Relaxed structures: MgHg5Te6

A uniaxial stress strained MgHg5Te6 along [11-20]. Positive strain is tensile. The atoms and the rest of the lattice relaxed, so that the only stress is the imposed one.

MgHg5Te6 (P3m1), relaxed in PBEsol+D3(BJ) (SIESTA):
{"group": "P3m1", "cell": {"a": 4.539, "c": 21.889}, "sites": [["Hg", "1a", 0, 0, 0.4981], ["Hg", "1a", 0, 0, 0.832], ["Hg", "1c", "2/3", "1/3", 0.0001], ["Hg", "1c", "2/3", "1/3", 0.3318], ["Hg", "1c", "2/3", "1/3", 0.6651], ["Mg", "1a", 0, 0, 0.1666], ["Te", "1a", 0, 0, 0.2924], ["Te", "1a", 0, 0, 0.6255], ["Te", "1a", 0, 0, 0.9593], ["Te", "1c", "2/3", "1/3", 0.1274], ["Te", "1c", "2/3", "1/3", 0.4591], ["Te", "1c", "2/3", "1/3", 0.7924]]}

MgHg5Te6 (P3m1), +0.5% uniaxial strain along [11-20], relaxed in r2SCAN (VASP):
{"group": "Cm", "cell": {"a": 8.006, "b": 4.659, "c": 22.767, "beta": 90.0}, "sites": [["Hg", "2a", 0.1668, 0.5, 0.3316], ["Hg", "2a", 0.1668, 0.5, 0.6667], ["Hg", "2a", 0.167, 0.5, 0.0025], ["Hg", "2a", 0.4998, 0.5, 0.4989], ["Hg", "2a", 0.4999, 0.5, 0.8345], ["Mg", "2a", 0.4997, 0.5, 0.1654], ["Te", "2a", 0.0012, 0, 0.2891], ["Te", "2a", 0.0013, 0, 0.6244], ["Te", "2a", 0.0015, 0, 0.9599], ["Te", "2a", 0.1653, 0.5, 0.4568], ["Te", "2a", 0.1653, 0.5, 0.1283], ["Te", "2a", 0.1654, 0.5, 0.7921]]}

MgHg5Te6 (P3m1), +0.5% uniaxial strain along [11-20], relaxed in PBEsol (VASP):
{"group": "Cm", "cell": {"a": 7.942, "b": 4.621, "c": 22.562, "beta": 90.01}, "sites": [["Hg", "2a", 0.1667, 0.5, 0.6666], ["Hg", "2a", 0.1668, 0.5, 0.332], ["Hg", "2a", 0.1669, 0.5, 0.0018], ["Hg", "2a", 0.4999, 0.5, 0.4991], ["Hg", "2a", 0.5, 0.5, 0.8341], ["Mg", "2a", 0.4997, 0.5, 0.1655], ["Te", "2a", 0.0012, 0, 0.29], ["Te", "2a", 0.0013, 0, 0.6246], ["Te", "2a", 0.0014, 0, 0.9595], ["Te", "2a", 0.1653, 0.5, 0.1274], ["Te", "2a", 0.1654, 0.5, 0.4573], ["Te", "2a", 0.1654, 0.5, 0.7921]]}

MgHg5Te6 (P3m1), +0.5% uniaxial strain along [11-20], relaxed in PBEsol+D3(BJ) (SIESTA):
{"group": "Cm", "cell": {"a": 7.841, "b": 4.561, "c": 21.86, "beta": 90.0}, "sites": [["Hg", "2a", 0, 0, 0.498], ["Hg", "2a", 0.1668, 0.5, 0.3317], ["Hg", "2a", 0.1668, 0.5, 0.665], ["Hg", "2a", 0.1672, 0.5, 0.0001], ["Hg", "2a", 0.4998, 0.5, 0.8319], ["Mg", "2a", 0.4994, 0.5, 0.1666], ["Te", "2a", 0.0013, 0, 0.2926], ["Te", "2a", 0.0013, 0, 0.6256], ["Te", "2a", 0.0016, 0, 0.9594], ["Te", "2a", 0.1649, 0.5, 0.1276], ["Te", "2a", 0.1653, 0.5, 0.7925], ["Te", "2a", 0.1655, 0.5, 0.4592]]}

MgHg5Te6 (P3m1), +1% uniaxial strain along [11-20], relaxed in r2SCAN (VASP):
{"group": "Cm", "cell": {"a": 7.986, "b": 4.682, "c": 22.746, "beta": 90.01}, "sites": [["Hg", "2a", 0.1671, 0.5, 0.3315], ["Hg", "2a", 0.1672, 0.5, 0.6666], ["Hg", "2a", 0.1676, 0.5, 0.0024], ["Hg", "2a", 0.4993, 0.5, 0.4988], ["Hg", "2a", 0.4995, 0.5, 0.8344], ["Mg", "2a", 0.4994, 0.5, 0.1653], ["Te", "2a", 0.0025, 0, 0.2891], ["Te", "2a", 0.0028, 0, 0.6244], ["Te", "2a", 0.003, 0, 0.9599], ["Te", "2a", 0.1638, 0.5, 0.4569], ["Te", "2a", 0.1639, 0.5, 0.7922], ["Te", "2a", 0.164, 0.5, 0.1284]]}

MgHg5Te6 (P3m1), +1% uniaxial strain along [11-20], relaxed in PBEsol (VASP):
{"group": "Cm", "cell": {"a": 7.921, "b": 4.644, "c": 22.54, "beta": 90.01}, "sites": [["Hg", "2a", 0.167, 0.5, 0.6665], ["Hg", "2a", 0.1671, 0.5, 0.3319], ["Hg", "2a", 0.1673, 0.5, 0.0017], ["Hg", "2a", 0.4996, 0.5, 0.499], ["Hg", "2a", 0.4997, 0.5, 0.834], ["Mg", "2a", 0.4994, 0.5, 0.1655], ["Te", "2a", 0.0025, 0, 0.2901], ["Te", "2a", 0.0026, 0, 0.6246], ["Te", "2a", 0.0029, 0, 0.9596], ["Te", "2a", 0.1639, 0.5, 0.1275], ["Te", "2a", 0.164, 0.5, 0.4574], ["Te", "2a", 0.164, 0.5, 0.7921]]}

MgHg5Te6 (P3m1), +1% uniaxial strain along [11-20], relaxed in PBEsol+D3(BJ) (SIESTA):
{"group": "Cm", "cell": {"a": 7.822, "b": 4.584, "c": 21.833, "beta": 90.0}, "sites": [["Hg", "2a", 0.0001, 0, 0.4979], ["Hg", "2a", 0.1668, 0.5, 0.6648], ["Hg", "2a", 0.1668, 0.5, 0.3316], ["Hg", "2a", 0.1682, 0.5, 0], ["Hg", "2a", 0.4993, 0.5, 0.8318], ["Mg", "2a", 0.4988, 0.5, 0.1665], ["Te", "2a", 0.0024, 0, 0.6256], ["Te", "2a", 0.0024, 0, 0.2926], ["Te", "2a", 0.0036, 0, 0.9595], ["Te", "2a", 0.1633, 0.5, 0.1277], ["Te", "2a", 0.1637, 0.5, 0.7926], ["Te", "2a", 0.1645, 0.5, 0.4593]]}

MgHg5Te6 (P3m1), +1.5% uniaxial strain along [11-20], relaxed in r2SCAN (VASP):
{"group": "Cm", "cell": {"a": 7.965, "b": 4.705, "c": 22.723, "beta": 90.01}, "sites": [["Hg", "2a", 0.1675, 0.5, 0.3314], ["Hg", "2a", 0.168, 0.5, 0.6665], ["Hg", "2a", 0.1684, 0.5, 0.0024], ["Hg", "2a", 0.4986, 0.5, 0.4987], ["Hg", "2a", 0.4987, 0.5, 0.8343], ["Mg", "2a", 0.4989, 0.5, 0.1653], ["Te", "2a", 0.0038, 0, 0.2892], ["Te", "2a", 0.0045, 0, 0.6245], ["Te", "2a", 0.0048, 0, 0.96], ["Te", "2a", 0.1621, 0.5, 0.457], ["Te", "2a", 0.1622, 0.5, 0.7923], ["Te", "2a", 0.1625, 0.5, 0.1284]]}

MgHg5Te6 (P3m1), +1.5% uniaxial strain along [11-20], relaxed in PBEsol (VASP):
{"group": "Cm", "cell": {"a": 7.9, "b": 4.667, "c": 22.517, "beta": 90.01}, "sites": [["Hg", "2a", 0.1678, 0.5, 0.3318], ["Hg", "2a", 0.168, 0.5, 0.6664], ["Hg", "2a", 0.1684, 0.5, 0.0017], ["Hg", "2a", 0.4986, 0.5, 0.834], ["Hg", "2a", 0.4986, 0.5, 0.4989], ["Mg", "2a", 0.4985, 0.5, 0.1654], ["Te", "2a", 0.0042, 0, 0.2901], ["Te", "2a", 0.0046, 0, 0.6247], ["Te", "2a", 0.005, 0, 0.9597], ["Te", "2a", 0.162, 0.5, 0.1276], ["Te", "2a", 0.162, 0.5, 0.7922], ["Te", "2a", 0.1621, 0.5, 0.4575]]}

MgHg5Te6 (P3m1), +1.5% uniaxial strain along [11-20], relaxed in PBEsol+D3(BJ) (SIESTA):
{"group": "Cm", "cell": {"a": 7.803, "b": 4.607, "c": 21.805, "beta": 90.01}, "sites": [["Hg", "2a", 0.167, 0.5, 0.6648], ["Hg", "2a", 0.167, 0.5, 0.3314], ["Hg", "2a", 0.17, 0.5, 0], ["Hg", "2a", 0.4994, 0.5, 0.8317], ["Hg", "2a", 0.4998, 0.5, 0.4978], ["Mg", "2a", 0.4971, 0.5, 0.1664], ["Te", "2a", 0.0037, 0, 0.2927], ["Te", "2a", 0.0037, 0, 0.6257], ["Te", "2a", 0.0063, 0, 0.9597], ["Te", "2a", 0.1605, 0.5, 0.1278], ["Te", "2a", 0.1627, 0.5, 0.7927], ["Te", "2a", 0.163, 0.5, 0.4594]]}

MgHg5Te6 (P3m1), +1.5% uniaxial strain along [11-20], other dimensions held, relaxed in r2SCAN (VASP):
{"group": "Cm", "cell": {"a": 8.029, "b": 4.705, "c": 22.785, "beta": 90.0}, "sites": [["Hg", "2a", 0.1671, 0.5, 0.3314], ["Hg", "2a", 0.1674, 0.5, 0.6665], ["Hg", "2a", 0.1677, 0.5, 0.0023], ["Hg", "2a", 0.4992, 0.5, 0.4986], ["Hg", "2a", 0.4994, 0.5, 0.8342], ["Mg", "2a", 0.4993, 0.5, 0.1653], ["Te", "2a", 0.0023, 0, 0.2893], ["Te", "2a", 0.0028, 0, 0.6246], ["Te", "2a", 0.003, 0, 0.96], ["Te", "2a", 0.1638, 0.5, 0.4571], ["Te", "2a", 0.164, 0.5, 0.7923], ["Te", "2a", 0.1641, 0.5, 0.1284]]}

MgHg5Te6 (P3m1), +1.5% uniaxial strain along [11-20], other dimensions held, relaxed in PBEsol (VASP):
{"group": "Cm", "cell": {"a": 7.964, "b": 4.667, "c": 22.581, "beta": 90.0}, "sites": [["Hg", "2a", 0.1671, 0.5, 0.3318], ["Hg", "2a", 0.1671, 0.5, 0.6664], ["Hg", "2a", 0.1675, 0.5, 0.0016], ["Hg", "2a", 0.4995, 0.5, 0.4989], ["Hg", "2a", 0.4996, 0.5, 0.8339], ["Mg", "2a", 0.4992, 0.5, 0.1654], ["Te", "2a", 0.0025, 0, 0.2903], ["Te", "2a", 0.0027, 0, 0.6248], ["Te", "2a", 0.0029, 0, 0.9597], ["Te", "2a", 0.1639, 0.5, 0.1275], ["Te", "2a", 0.164, 0.5, 0.4576], ["Te", "2a", 0.164, 0.5, 0.7922]]}

MgHg5Te6 (P3m1), +1.5% uniaxial strain along [11-20], other dimensions held, relaxed in PBEsol+D3(BJ) (SIESTA):
{"group": "Cm", "cell": {"a": 7.861, "b": 4.607, "c": 21.896, "beta": 90.0}, "sites": [["Hg", "2a", 0.167, 0.5, 0.3316], ["Hg", "2a", 0.1674, 0.5, 0.6648], ["Hg", "2a", 0.1678, 0.5, 0.9998], ["Hg", "2a", 0.4992, 0.5, 0.4979], ["Hg", "2a", 0.4994, 0.5, 0.8317], ["Mg", "2a", 0.4993, 0.5, 0.1665], ["Te", "2a", 0.0025, 0, 0.2929], ["Te", "2a", 0.0029, 0, 0.6257], ["Te", "2a", 0.0033, 0, 0.9595], ["Te", "2a", 0.1637, 0.5, 0.4594], ["Te", "2a", 0.1638, 0.5, 0.1276], ["Te", "2a", 0.1639, 0.5, 0.7926]]}
